Relaxed structures: Ba2AuSb

In Ba2AuSb, every Sb atom was replaced by P, As or Bi. Each began in the structure of Ba2AuSb, and the atoms and the lattice relaxed within its symmetry.

Ba2AuSb (Fm-3m), relaxed in r2SCAN (our DFT code):
{"group": "Fm-3m", "cell": {"a": 8.268}, "sites": [["Au", "4a", 0, 0, 0], ["Ba", "8c", 0.25, 0.25, 0.25], ["Sb", "4b", 0, 0, 0.5]]}

Ba2AuSb (Fm-3m), relaxed in LDA (GPAW):
{"group": "Fm-3m", "cell": {"a": 8.032}, "sites": [["Au", "4a", 0, 0, 0], ["Ba", "8c", 0.25, 0.25, 0.25], ["Sb", "4b", 0, 0, 0.5]]}

Ba2AuSb (Fm-3m), relaxed in r2SCAN+SOC (our DFT code):
{"group": "Fm-3m", "cell": {"a": 8.261}, "sites": [["Au", "4a", 0, 0, 0], ["Ba", "8c", 0.25, 0.25, 0.25], ["Sb", "4b", 0, 0, 0.5]]}

Ba2AuP (Fm-3m), relaxed in PBEsol (our DFT code):
{"group": "Fm-3m", "cell": {"a": 7.736}, "sites": [["Au", "4a", 0, 0, 0], ["Ba", "8c", 0.25, 0.25, 0.25], ["P", "4b", 0, 0, 0.5]]}

Ba2AuP (Fm-3m), relaxed in LDA (GPAW):
{"group": "Fm-3m", "cell": {"a": 7.689}, "sites": [["Au", "4a", 0, 0, 0], ["Ba", "8c", 0.25, 0.25, 0.25], ["P", "4b", 0, 0, 0.5]]}

Ba2AuP (Fm-3m), relaxed in r2SCAN+SOC (our DFT code):
{"group": "Fm-3m", "cell": {"a": 7.878}, "sites": [["Au", "4a", 0, 0, 0], ["Ba", "8c", 0.25, 0.25, 0.25], ["P", "4b", 0, 0, 0.5]]}

Ba2AuAs (Fm-3m), relaxed in LDA (GPAW):
{"group": "Fm-3m", "cell": {"a": 7.782}, "sites": [["As", "4b", 0, 0, 0.5], ["Au", "4a", 0, 0, 0], ["Ba", "8c", 0.25, 0.25, 0.25]]}

Ba2AuAs (Fm-3m), relaxed in r2SCAN+SOC (our DFT code):
{"group": "Fm-3m", "cell": {"a": 7.978}, "sites": [["As", "4b", 0, 0, 0.5], ["Au", "4a", 0, 0, 0], ["Ba", "8c", 0.25, 0.25, 0.25]]}

Ba2AuBi (Fm-3m), relaxed in r2SCAN (our DFT code):
{"group": "Fm-3m", "cell": {"a": 8.353}, "sites": [["Au", "4a", 0, 0, 0], ["Ba", "8c", 0.25, 0.25, 0.25], ["Bi", "4b", 0, 0, 0.5]]}

Ba2AuBi (Fm-3m), relaxed in PBEsol (our DFT code):
{"group": "Fm-3m", "cell": {"a": 8.195}, "sites": [["Au", "4a", 0, 0, 0], ["Ba", "8c", 0.25, 0.25, 0.25], ["Bi", "4b", 0, 0, 0.5]]}

Ba2AuBi (Fm-3m), relaxed in LDA (GPAW):
{"group": "Fm-3m", "cell": {"a": 8.119}, "sites": [["Au", "4a", 0, 0, 0], ["Ba", "8c", 0.25, 0.25, 0.25], ["Bi", "4b", 0, 0, 0.5]]}

Ba2AuBi (Fm-3m), relaxed in r2SCAN+SOC (our DFT code):
{"group": "Fm-3m", "cell": {"a": 8.338}, "sites": [["Au", "4a", 0, 0, 0], ["Ba", "8c", 0.25, 0.25, 0.25], ["Bi", "4b", 0, 0, 0.5]]}

Ba2AuBi (Fm-3m), held on the lattice of Ba2AuSb, relaxed in r2SCAN (our DFT code):
{"group": "Fm-3m", "cell": {"a": 8.268}, "sites": [["Au", "4a", 0, 0, 0], ["Ba", "8c", 0.25, 0.25, 0.25], ["Bi", "4b", 0, 0, 0.5]]}

Ba2AuBi (Fm-3m), held on the lattice of Ba2AuSb, relaxed in PBEsol (our DFT code):
{"group": "Fm-3m", "cell": {"a": 8.107}, "sites": [["Au", "4a", 0, 0, 0], ["Ba", "8c", 0.25, 0.25, 0.25], ["Bi", "4b", 0, 0, 0.5]]}

Ba2AuBi (Fm-3m), held on the lattice of Ba2AuSb, relaxed in LDA (GPAW):
{"group": "Fm-3m", "cell": {"a": 8.032}, "sites": [["Au", "4a", 0, 0, 0], ["Ba", "8c", 0.25, 0.25, 0.25], ["Bi", "4b", 0, 0, 0.5]]}

Ba2AuBi (Fm-3m), held on the lattice of Ba2AuSb, relaxed in r2SCAN+SOC (our DFT code):
{"group": "Fm-3m", "cell": {"a": 8.261}, "sites": [["Au", "4a", 0, 0, 0], ["Ba", "8c", 0.25, 0.25, 0.25], ["Bi", "4b", 0, 0, 0.5]]}
